Relaxed structures: HfC

Films of HfC with (110) faces were cut to different thicknesses. Each has the bulk's composition, and bare surfaces. The in-plane lattice was held at the bulk's, and all atoms relaxed.

The (110) surface of HfC (Fm-3m), 4.9 Å film, relaxed in PBE:
6
Lattice="3.2889 0 0 0 4.6512 0 0 0 16.2861" pbc="T T F"
C 1.644 0 6.55
Hf 1.644 2.326 6.61
Hf 0 0 8.143
C 0 2.326 8.143
C 1.644 0 9.736
Hf 1.644 2.326 9.676

The (110) surface of HfC (Fm-3m), 4.9 Å film, relaxed in r2SCAN:
6
Lattice="3.2814 0 0 0 4.6405 0 0 0 16.2861" pbc="T T F"
C 1.641 0 6.559
Hf 1.641 2.32 6.617
Hf 0 0 8.143
C 0 2.32 8.143
C 1.641 0 9.727
Hf 1.641 2.32 9.669

The (110) surface of HfC (Fm-3m), 6.6 Å film, relaxed in PBE:
8
Lattice="3.2889 0 0 0 4.6512 0 0 0 17.9291" pbc="T T F"
C 1.644 0 6.612
Hf 1.644 2.326 6.642
Hf 0 0 8.044
C 0 2.326 8.043
C 1.644 0 9.886
Hf 1.644 2.326 9.885
Hf 0 0 11.288
C 0 2.326 11.317

The (110) surface of HfC (Fm-3m), 6.6 Å film, relaxed in r2SCAN:
8
Lattice="3.2814 0 0 0 4.6405 0 0 0 17.9291" pbc="T T F"
C 1.641 0 6.628
Hf 1.641 2.32 6.648
Hf 0 0 8.035
C 0 2.32 8.031
C 1.641 0 9.898
Hf 1.641 2.32 9.894
Hf 0 0 11.281
C 0 2.32 11.301

The (110) surface of HfC (Fm-3m), 8.2 Å film, relaxed in PBE:
10
Lattice="3.2889 0 0 0 4.6512 0 0 0 19.5722" pbc="T T F"
C 1.644 0 6.546
Hf 1.644 2.326 6.636
Hf 0 0 8.115
C 0 2.326 8.086
C 1.644 0 9.786
Hf 1.644 2.326 9.786
Hf 0 0 11.457
C 0 2.326 11.486
Hf 1.644 2.326 12.936
C 1.644 0 13.026

The (110) surface of HfC (Fm-3m), 8.2 Å film, relaxed in r2SCAN:
10
Lattice="3.2814 0 0 0 4.6405 0 0 0 19.5722" pbc="T T F"
C 1.641 0 6.564
Hf 1.641 2.32 6.645
Hf 0 0 8.115
C 0 2.32 8.087
C 1.641 0 9.786
Hf 1.641 2.32 9.786
Hf 0 0 11.457
C 0 2.32 11.485
Hf 1.641 2.32 12.927
C 1.641 0 13.008

The (110) surface of HfC (Fm-3m), 9.9 Å film, relaxed in PBE:
12
Lattice="3.2889 0 0 0 4.6512 0 0 0 21.2152" pbc="T T F"
C 1.644 0 6.572
Hf 1.644 2.326 6.649
Hf 0 0 8.096
C 0 2.326 8.071
C 1.644 0 9.812
Hf 1.644 2.326 9.838
Hf 0 0 11.377
C 0 2.326 11.404
C 1.644 0 13.144
Hf 1.644 2.326 13.119
Hf 0 0 14.567
C 0 2.326 14.643

The (110) surface of HfC (Fm-3m), 9.9 Å film, relaxed in r2SCAN:
12
Lattice="3.2814 0 0 0 4.6405 0 0 0 21.2152" pbc="T T F"
C 1.641 0 6.6
Hf 1.641 2.32 6.655
Hf 0 0 8.088
C 0 2.32 8.065
C 1.641 0 9.829
Hf 1.641 2.32 9.846
Hf 0 0 11.369
C 0 2.32 11.386
Hf 1.641 2.32 13.127
C 1.641 0 13.151
Hf 0 0 14.56
C 0 2.32 14.615
